Relaxed structures: Ba3SrS4

One point defect at a time was put into Ba3SrS4: Sr vacancy; Sr interstitial. The perfect cell has 32 atoms. Its lattice was held, and the atoms relaxed.

A neutral Sr vacancy in Ba3SrS4 (Pm-3m), 32-atom cell, spin-polarized, relaxed in PBE (GPAW):
{"group": "Im-3m", "cell": {"a": 12.725}, "sites": [["Ba", "24h", 0, 0.2478, 0.2478], ["S", "8c", 0.25, 0.25, 0.25], ["S", "12d", 0, 0.25, 0.5], ["S", "12e", 0, 0, 0.2709], ["Sr", "6b", 0, 0, 0.5]]}

A neutral Sr interstitial in Ba3SrS4 (Pm-3m), 32-atom cell, spin-polarized, relaxed in PBE (GPAW):
{"group": "R3m", "cell": {"a": 17.995, "c": 11.02}, "sites": [["Ba", "9b", 0.0963, 0.1925, 0.9], ["Ba", "9b", 0.1671, 0.0836, 0.5914], ["Ba", "18c", 0.0035, 0.2494, 0.2465], ["S", "3a", 0, 0, 0.7694], ["S", "9b", 0.0857, 0.1715, 0.4246], ["S", "9b", 0.1702, 0.3404, 0.0809], ["S", "9b", 0.1745, 0.0872, 0.073], ["S", "18c", 0.0007, 0.2548, 0.7438], ["Sr", "3a", 0, 0, 0.0256], ["Sr", "3a", 0, 0, 0.3282], ["Sr", "9b", 0.1671, 0.3343, 0.5751]]}
